Relaxed structures: HfS3

In HfS3, one S atom in 24 (site 3 of 3) was replaced by Si, Te or I. All runs used one cell of 32 atoms, in which the atoms and the lattice relaxed.

HfS3 (P21/m), relaxed in vdW-DF3-opt2 (Quantum ESPRESSO):
{"group": "P2_1/m", "cell": {"a": 5.087, "b": 3.59, "c": 8.942, "beta": 97.28}, "sites": [["Hf", "2e", 0.2157, 0.75, 0.3441], ["S", "2e", 0.0327, 0.75, 0.8292], ["S", "2e", 0.2623, 0.25, 0.5544], ["S", "2e", 0.3808, 0.25, 0.1674]]}

HfS3 (P21/m), relaxed in HSE06+D3(BJ) (our DFT code):
{"group": "P2_1/m", "cell": {"a": 5.023, "b": 3.566, "c": 8.794, "beta": 97.16}, "sites": [["Hf", "2e", 0.2158, 0.75, 0.3424], ["S", "2e", 0.0319, 0.75, 0.8318], ["S", "2e", 0.2621, 0.25, 0.5546], ["S", "2e", 0.3789, 0.25, 0.1635]]}

Si substituting for S (site 3 of 3) in HfS3 (P21/m), 1 in 24, spin-polarized, relaxed in r2SCAN+D3(BJ) (our DFT code):
32
Lattice="-5.1107 7.1847 -0.0534 -5.1107 -7.1847 -0.0534 4.0042 0 8.9734" pbc="T T T"
S -3.409 -2.683 1.424
S -5.497 -2.58 1.444
S -8.52 0.886 1.37
S -0.386 0.784 1.498
S -3.373 0.879 1.476
S -3.373 4.509 1.476
S -5.456 0.958 1.591
S -5.456 4.431 1.591
Hf -4.484 -4.49 2.876
Hf -4.382 -0.903 3.054
Hf 0.729 -0.893 3.107
Hf -4.309 2.694 3.093
Si -1.99 -4.49 3.774
S -6.925 -0.874 3.938
S -1.815 -0.922 3.992
S -1.823 2.694 3.975
S -4.331 -2.743 4.854
S -4.372 0.889 4.925
S 0.78 0.946 4.907
S -4.372 4.5 4.925
Hf -6.898 0.885 5.843
Hf -1.808 0.901 5.824
Hf -1.808 4.487 5.824
Hf -1.788 -2.681 5.897
S -5.868 -0.942 7.341
S -2.844 -4.49 7.407
S -0.761 -4.49 7.421
S -2.839 -0.875 7.409
S -0.758 -0.855 7.395
S -2.845 2.694 7.381
S -0.769 2.694 7.37
S 2.272 -0.921 7.463

Si substituting for S (site 3 of 3) in HfS3 (P21/m), 1 in 24, spin-polarized, relaxed in rVV10 (our DFT code):
32
Lattice="-5.1659 7.2709 -0.0687 -5.1659 -7.2709 -0.0687 4.0734 0 9.0506" pbc="T T T"
S -8.587 0.902 1.335
S -3.422 -2.72 1.404
S -5.551 -2.609 1.429
S -0.385 0.791 1.497
S -3.376 0.882 1.453
S -3.376 4.571 1.453
S -5.502 0.975 1.574
S -5.502 4.478 1.574
Hf -4.52 -4.544 2.87
Hf -4.412 -0.914 3.05
Hf 0.754 -0.904 3.119
Hf -4.33 2.727 3.085
Si -1.997 -4.544 3.789
S -6.986 -0.884 3.948
S -1.821 -0.934 4.017
S -1.827 2.727 3.999
S -4.365 -2.774 4.877
S -4.41 0.903 4.947
S 0.801 0.956 4.946
S -4.41 4.55 4.947
Hf -1.8 -2.714 5.947
Hf -6.966 0.896 5.878
Hf -1.82 0.912 5.873
Hf -1.82 4.541 5.873
S -5.916 -0.953 7.39
S -0.762 2.727 7.436
S -2.875 -4.544 7.477
S -0.755 -4.544 7.485
S -2.868 -0.887 7.48
S -0.751 -0.864 7.458
S 2.298 -0.931 7.548
S -2.874 2.727 7.452

Si substituting for S (site 3 of 3) in HfS3 (P21/m), 1 in 24, spin-polarized, relaxed in r2SCAN+rVV10 (our DFT code):
32
Lattice="-5.118 7.1881 -0.049 -5.118 -7.1881 -0.049 4.0021 0 8.976" pbc="T T T"
S -3.42 -2.685 1.43
S -8.538 0.888 1.381
S -5.511 -2.584 1.451
S -0.393 0.787 1.5
S -3.381 0.879 1.482
S -3.381 4.512 1.482
S -5.468 0.958 1.595
S -5.468 4.433 1.595
Hf -4.496 -4.493 2.886
Hf -4.393 -0.904 3.06
Hf 0.725 -0.893 3.109
Hf -4.32 2.696 3.1
Si -1.995 -4.493 3.773
S -6.94 -0.875 3.946
S -1.822 -0.922 3.995
S -1.831 2.696 3.979
S -4.342 -2.742 4.863
S -4.382 0.888 4.933
S 0.776 0.945 4.912
S -4.382 4.503 4.933
Hf -1.814 0.902 5.829
Hf -1.814 4.489 5.829
Hf -1.793 -2.681 5.901
Hf -6.911 0.884 5.852
S -2.85 -4.493 7.41
S -0.764 -4.493 7.426
S -5.879 -0.941 7.351
S -2.845 -0.876 7.416
S -0.761 -0.856 7.4
S -2.852 2.696 7.389
S -0.772 2.696 7.377
S 2.273 -0.921 7.465

Si substituting for S (site 3 of 3) in HfS3 (P21/m), 1 in 24, spin-polarized, relaxed in HSE06+D3(BJ) (our DFT code):
32
Lattice="-5.0328 7.1278 -0.0634 -5.0328 -7.1278 -0.0634 3.9624 0 8.8077" pbc="T T T"
S -3.343 -2.653 1.329
S -8.376 0.871 1.266
S -5.42 -2.552 1.368
S -0.387 0.77 1.431
S -3.311 0.878 1.386
S -3.311 4.468 1.386
S -5.383 0.949 1.518
S -5.383 4.397 1.518
Hf -4.414 -4.455 2.771
Hf -4.3 -0.895 2.965
Hf 0.733 -0.887 3.029
Hf -4.237 2.673 3.005
Si -1.954 -4.455 3.686
S -6.809 -0.865 3.837
S -1.777 -0.917 3.901
S -1.785 2.673 3.883
S -4.249 -2.731 4.756
S -4.294 0.881 4.834
S 0.784 0.949 4.819
S -4.294 4.465 4.834
Hf -6.788 0.879 5.741
Hf -1.768 0.895 5.729
Hf -1.768 4.451 5.729
Hf -1.755 -2.661 5.804
S -5.75 -0.936 7.22
S -2.799 -4.455 7.319
S -0.724 -4.455 7.312
S -2.791 -0.865 7.313
S -0.717 -0.846 7.283
S -2.798 2.673 7.284
S -0.729 2.673 7.264
S 2.242 -0.917 7.376

Te substituting for S (site 3 of 3) in HfS3 (P21/m), 1 in 24, relaxed in r2SCAN+D3(BJ) (our DFT code):
32
Lattice="-5.1809 7.2227 -0.0185 -5.1809 -7.2227 -0.0185 3.9977 0 8.9513" pbc="T T T"
S -3.518 -2.709 1.495
S -5.593 -2.634 1.516
S -3.361 0.83 1.497
S -0.412 0.828 1.534
S -8.699 0.903 1.477
S -5.437 0.905 1.511
S -5.437 4.512 1.511
S -3.361 4.587 1.497
Hf -4.62 -4.514 2.989
Hf -4.324 2.709 2.99
Hf -4.472 -0.902 3.11
Hf 0.709 -0.904 3.128
Te -1.886 -4.514 3.818
S -7.068 -0.886 3.997
S -1.887 -0.92 4.015
S -1.887 2.709 3.984
S -4.494 -2.723 4.924
S -4.463 0.918 4.926
S 0.687 0.918 4.943
S -4.463 4.499 4.926
Hf -1.893 0.902 5.831
Hf -1.893 4.515 5.831
Hf -1.895 -2.661 5.939
Hf -7.076 0.855 5.92
S -2.931 -4.514 7.438
S -0.848 -4.514 7.419
S -6.023 -0.953 7.398
S -0.842 -0.852 7.417
S -2.925 -0.849 7.441
S -2.923 2.709 7.384
S -0.847 2.709 7.363
S 2.256 -0.957 7.46

Te substituting for S (site 3 of 3) in HfS3 (P21/m), 1 in 24, relaxed in rVV10 (our DFT code):
32
Lattice="-5.2383 7.3125 -0.037 -5.2383 -7.3125 -0.037 4.0737 0 9.0289" pbc="T T T"
S -8.768 0.916 1.434
S -5.641 -2.662 1.494
S -3.53 -2.744 1.471
S -3.367 0.837 1.472
S -0.403 0.834 1.531
S -5.479 0.918 1.488
S -5.479 4.567 1.488
S -3.367 4.648 1.472
Hf -4.658 -4.57 2.979
Hf -4.344 2.742 2.979
Hf -4.5 -0.913 3.107
Hf 0.738 -0.916 3.144
Te -1.89 -4.57 3.83
S -7.13 -0.898 4.001
S -1.892 -0.93 4.038
S -1.891 2.742 4.007
S -4.529 -2.757 4.944
S -4.498 0.93 4.945
S -4.498 4.554 4.945
S 0.71 0.929 4.981
Hf -1.903 0.913 5.878
Hf -1.903 4.572 5.878
Hf -1.906 -6.446 5.986
Hf -1.906 -2.694 5.986
S -6.074 -0.964 7.443
S -0.841 2.742 7.426
S -2.961 -4.57 7.503
S -0.841 -4.57 7.48
S 2.283 -0.968 7.544
S -2.955 -0.86 7.507
S -0.835 -0.864 7.48
S -2.952 2.742 7.451

Te substituting for S (site 3 of 3) in HfS3 (P21/m), 1 in 24, relaxed in r2SCAN+rVV10 (our DFT code):
32
Lattice="-5.1866 7.2262 -0.0137 -5.1866 -7.2262 -0.0137 3.9937 0 8.9574" pbc="T T T"
S -3.526 -2.71 1.503
S -5.605 -2.636 1.523
S -3.371 0.831 1.504
S -0.419 0.829 1.536
S -8.713 0.904 1.489
S -5.45 0.905 1.518
S -5.45 4.514 1.518
S -3.371 4.589 1.504
Hf -4.63 -4.516 2.999
Hf -4.335 2.71 2.999
Hf -4.482 -0.902 3.118
Hf 0.705 -0.905 3.132
Te -1.893 -4.516 3.824
S -7.08 -0.886 4.007
S -1.894 -0.92 4.021
S -1.893 2.71 3.989
S -4.503 -2.724 4.935
S -4.472 0.919 4.936
S 0.684 0.918 4.948
S -4.472 4.501 4.936
Hf -1.897 0.903 5.837
Hf -1.897 4.517 5.837
Hf -1.9 -2.662 5.946
Hf -7.087 0.856 5.932
S -2.936 -4.516 7.447
S -0.85 -4.516 7.428
S -6.032 -0.954 7.413
S -0.846 -0.853 7.426
S -2.932 -0.849 7.449
S -2.929 2.71 7.393
S -0.849 2.71 7.371
S 2.254 -0.957 7.463

Te substituting for S (site 3 of 3) in HfS3 (P21/m), 1 in 24, relaxed in HSE06+D3(BJ) (our DFT code):
32
Lattice="-5.0969 7.166 -0.0293 -5.0969 -7.166 -0.0293 3.9521 0 8.7812" pbc="T T T"
S -3.436 -2.684 1.405
S -5.503 -2.609 1.435
S -3.29 0.82 1.403
S -8.533 0.892 1.376
S -5.357 0.894 1.432
S -5.357 4.48 1.432
S -3.29 4.554 1.403
S -0.406 0.817 1.465
Hf -4.533 -4.479 2.888
Hf -4.242 2.687 2.889
Hf -4.386 -0.894 3.018
Hf 0.711 -0.897 3.047
Te -1.846 -4.479 3.733
S -6.944 -0.878 3.89
S -1.847 -0.913 3.919
S -1.846 2.687 3.89
S -4.407 -2.708 4.827
S -4.387 0.917 4.829
S -4.387 4.458 4.829
S 0.689 0.916 4.856
Hf -1.856 0.896 5.733
Hf -1.856 4.479 5.733
Hf -1.859 -6.316 5.842
Hf -1.859 -2.641 5.842
S -2.884 -4.479 7.342
S -0.81 -4.479 7.308
S -5.9 -0.949 7.272
S -2.878 -0.838 7.341
S -0.803 -0.843 7.302
S -2.876 2.687 7.287
S -0.809 2.687 7.25
S 2.219 -0.953 7.371

I substituting for S (site 3 of 3) in HfS3 (P21/m), 1 in 24, relaxed in r2SCAN+D3(BJ) (VASP):
32
Lattice="-5.1249 7.1844 -0.0166 -5.1249 -7.1844 -0.0166 3.9508 0 8.9208" pbc="T T T"
S -3.477 -2.699 1.475
S -5.537 -2.622 1.495
S -3.324 0.828 1.475
S -0.412 0.826 1.512
S -8.602 0.903 1.458
S -5.385 0.903 1.492
S -5.385 4.485 1.492
S -3.324 4.56 1.475
Hf -4.612 -4.49 2.976
Hf -4.239 2.694 2.976
Hf -4.424 -0.897 3.095
Hf 0.701 -0.899 3.111
I -1.867 -4.49 3.841
S -6.992 -0.869 3.989
S -1.867 -0.927 4.006
S -1.867 2.694 3.991
S -4.444 -2.717 4.896
S -4.417 0.922 4.896
S 0.681 0.92 4.912
S -4.417 4.467 4.896
Hf -1.873 0.878 5.862
Hf -1.873 4.51 5.862
Hf -1.876 -2.572 5.99
Hf -7.001 0.776 5.973
S -2.904 -4.49 7.412
S -0.831 -4.49 7.388
S 2.08 -0.952 7.392
S -5.826 -0.949 7.356
S -3.045 -0.844 7.376
S -0.701 -0.847 7.373
S -2.895 2.694 7.392
S -0.829 2.694 7.365

I substituting for S (site 3 of 3) in HfS3 (P21/m), 1 in 24, relaxed in rVV10 (our DFT code):
32
Lattice="-5.2035 7.2967 -0.0286 -5.2035 -7.2967 -0.0286 4.032 0 9.0177" pbc="T T T"
S -8.715 0.916 1.433
S -5.618 -2.659 1.486
S -3.511 -2.74 1.461
S -3.351 0.839 1.461
S -0.414 0.835 1.515
S -5.457 0.916 1.481
S -5.457 4.557 1.481
S -3.351 4.634 1.461
Hf -4.677 -4.56 2.98
Hf -4.284 2.736 2.98
Hf -4.478 -0.911 3.108
Hf 0.726 -0.914 3.136
I -1.885 -4.56 3.875
S -7.088 -0.88 4.014
S -1.884 -0.944 4.043
S -1.886 2.736 4.032
S -4.506 -2.763 4.93
S -4.472 0.941 4.93
S -4.472 4.532 4.93
S 0.697 0.939 4.959
Hf -1.894 0.884 5.938
Hf -1.894 4.589 5.938
Hf -7.101 0.775 6.042
Hf -1.898 -2.599 6.071
S -5.866 -0.963 7.416
S -3.132 -0.858 7.445
S -0.662 -0.861 7.444
S -0.828 2.736 7.45
S -2.948 -4.56 7.502
S -0.829 -4.56 7.47
S 2.072 -0.966 7.473
S -2.938 2.736 7.485

I substituting for S (site 3 of 3) in HfS3 (P21/m), 1 in 24, relaxed in vdW-DF3-opt2 (Quantum ESPRESSO):
32
Lattice="-5.1173 7.2 -0.0212 -5.1173 -7.2 -0.0212 3.9531 0 8.9195" pbc="T T T"
S -3.295 0.827 1.45
S -8.56 0.903 1.429
S -3.295 4.573 1.45
S -3.443 -2.703 1.451
S -5.545 -2.624 1.475
S -0.427 0.824 1.496
S -5.397 0.903 1.47
S -5.397 4.497 1.47
Hf -4.599 -4.5 2.956
Hf -4.229 2.7 2.956
Hf -4.412 -0.899 3.08
Hf 0.705 -0.901 3.101
I -1.86 -4.5 3.832
S -6.977 -0.872 3.974
S -1.859 -0.928 3.995
S -1.861 2.7 3.985
S -4.429 -2.726 4.898
S -4.412 0.927 4.898
S 0.688 0.926 4.919
S -4.412 4.473 4.898
Hf -1.867 0.881 5.868
Hf -1.867 4.519 5.868
Hf -1.869 -2.58 5.994
Hf -6.987 0.78 5.973
S -2.916 -4.5 7.429
S -0.801 -4.5 7.396
S -5.786 -0.952 7.362
S 2.051 -0.954 7.408
S -3.067 -0.846 7.387
S -0.669 -0.848 7.384
S -2.908 2.7 7.408
S -0.802 2.7 7.374

I substituting for S (site 3 of 3) in HfS3 (P21/m), 1 in 24, relaxed in r2SCAN+rVV10 (our DFT code):
32
Lattice="-5.1398 7.211 -0.0112 -5.1398 -7.211 -0.0112 3.9528 0 8.9532" pbc="T T T"
S -3.49 -2.709 1.488
S -5.564 -2.632 1.507
S -3.338 0.831 1.487
S -0.424 0.829 1.519
S -8.629 0.906 1.477
S -5.412 0.907 1.505
S -5.412 4.501 1.505
S -3.338 4.577 1.487
Hf -4.632 -4.507 2.994
Hf -4.258 2.704 2.994
Hf -4.444 -0.9 3.113
Hf 0.696 -0.903 3.124
I -1.878 -4.507 3.86
S -7.017 -0.872 4.014
S -1.878 -0.931 4.025
S -1.878 2.704 4.01
S -4.461 -2.727 4.92
S -4.435 0.925 4.921
S 0.678 0.924 4.931
S -4.435 4.483 4.921
Hf -1.881 0.882 5.887
Hf -1.881 4.526 5.887
Hf -1.884 -2.582 6.015
Hf -7.024 0.779 6.004
S -2.918 -4.507 7.443
S -0.832 -4.507 7.42
S -5.841 -0.952 7.391
S 2.081 -0.955 7.419
S -0.701 -0.851 7.402
S -3.059 -0.848 7.408
S -2.91 2.704 7.422
S -0.831 2.704 7.396

I substituting for S (site 3 of 3) in HfS3 (P21/m), 1 in 24, relaxed in HSE06+D3(BJ) (our DFT code):
32
Lattice="-5.0393 7.1543 -0.0157 -5.0393 -7.1543 -0.0157 3.8838 0 8.7536" pbc="T T T"
S -3.399 -2.683 1.397
S -5.462 -2.604 1.425
S -3.264 0.821 1.39
S -0.423 0.815 1.441
S -8.439 0.894 1.381
S -5.327 0.893 1.425
S -5.327 4.473 1.425
S -3.264 4.545 1.39
Hf -4.531 -4.471 2.883
Hf -4.175 2.683 2.881
Hf -4.35 -0.893 3.014
Hf 0.689 -0.896 3.03
I -1.837 -4.471 3.783
S -6.875 -0.863 3.908
S -1.835 -0.925 3.923
S -1.838 2.683 3.922
S -4.366 -2.716 4.811
S -4.348 0.929 4.811
S 0.674 0.928 4.826
S -4.348 4.436 4.811
Hf -1.842 0.865 5.797
Hf -1.842 4.501 5.797
Hf -1.844 -2.553 5.923
Hf -6.884 0.764 5.907
S -5.64 -0.944 7.238
S -2.864 -4.471 7.34
S -0.792 -4.471 7.294
S 1.962 -0.947 7.276
S -3.077 -0.841 7.26
S -0.601 -0.845 7.253
S -2.856 2.683 7.321
S -0.79 2.683 7.274
